Relaxed structures: WMoO4

One point defect at a time was put into WMoO4: O vacancy (next to 3 W); Mo vacancy; O interstitial. The perfect cell has 24 atoms. Its lattice was held, and the atoms relaxed.

A neutral O vacancy (next to 3 W) in WMoO4 (P-6m2), 24-atom cell, relaxed in PBE+D3(BJ) (VASP):
{"group": "P3m1", "cell": {"a": 5.646, "c": 9.999}, "sites": [["Mo", "1a", 0, 0, 0.5006], ["Mo", "3d", 0.0001, 0.5, 0.5011], ["O", "1a", 0, 0, 0.1232], ["O", "1b", "1/3", "2/3", 0.3788], ["O", "1b", "1/3", "2/3", 0.6234], ["O", "3d", 0.0002, 0.5001, 0.8748], ["O", "3d", 0.0018, 0.5009, 0.1232], ["O", "3d", 0.3324, 0.1662, 0.6236], ["O", "3d", 0.3337, 0.1668, 0.3787], ["W", "1b", "1/3", "2/3", 0.9982], ["W", "3d", 0.3318, 0.1659, 0.9986]]}

A neutral O interstitial in WMoO4 (P-6m2), 24-atom cell, relaxed in PBE+D3(BJ) (VASP):
25
Lattice="5.6461 0 0 -2.823 4.8896 0 0 0 9.9988" pbc="T T T"
O -0.005 1.898 1.208
O 2.828 1.898 1.208
O -1.412 4.345 1.214
O 1.412 4.365 1.201
O 1.412 2.942 3.294
O 1.412 1.578 3.634
O 4.235 2.167 3.876
O 0.003 4.661 3.893
O 2.821 4.661 3.893
Mo -0.015 1.331 5.099
Mo 2.838 1.331 5.099
Mo -1.412 3.799 5.09
Mo 1.412 3.857 5.063
O 1.412 2.201 6.229
O 4.235 2.173 6.316
O -0.026 4.606 6.33
O 2.849 4.606 6.33
O 0.004 1.904 8.728
O 2.819 1.904 8.728
O -1.412 4.345 8.731
O 1.412 4.346 8.727
W 0.001 0.273 9.966
W 2.822 0.273 9.966
W -1.412 2.716 9.968
W 1.412 2.719 9.972
